Relaxed structures: SiC

Biaxial strain was applied to SiC in the (0001) plane. Positive strain is tensile. The atoms and the rest of the lattice relaxed, so that the only stress is the imposed one.

SiC (P63mc), +1.2% biaxial strain in the (0001) plane, relaxed in PBE (Quantum ESPRESSO):
{"group": "P6_3mc", "cell": {"a": 3.13, "c": 10.102}, "sites": [["C", "2a", 0, 0, 0.0001], ["C", "2b", "1/3", "2/3", 0.2494], ["Si", "2a", 0, 0, 0.1883], ["Si", "2b", "1/3", "2/3", 0.4382]]}

SiC (P63mc), +3.6% biaxial strain in the (0001) plane, relaxed in PBE (Quantum ESPRESSO):
{"group": "P6_3mc", "cell": {"a": 3.204, "c": 10.061}, "sites": [["C", "2a", 0, 0, 0.4997], ["C", "2b", "1/3", "2/3", 0.2488], ["Si", "2a", 0, 0, 0.1888], ["Si", "2b", "1/3", "2/3", 0.4387]]}

SiC (P63mc), +3.6% biaxial strain in the (0001) plane, other dimensions held, relaxed in PBE (Quantum ESPRESSO):
{"group": "P6_3mc", "cell": {"a": 3.204, "c": 10.125}, "sites": [["C", "2a", 0, 0, 0.4998], ["C", "2b", "1/3", "2/3", 0.249], ["Si", "2a", 0, 0, 0.1886], ["Si", "2b", "1/3", "2/3", 0.4385]]}
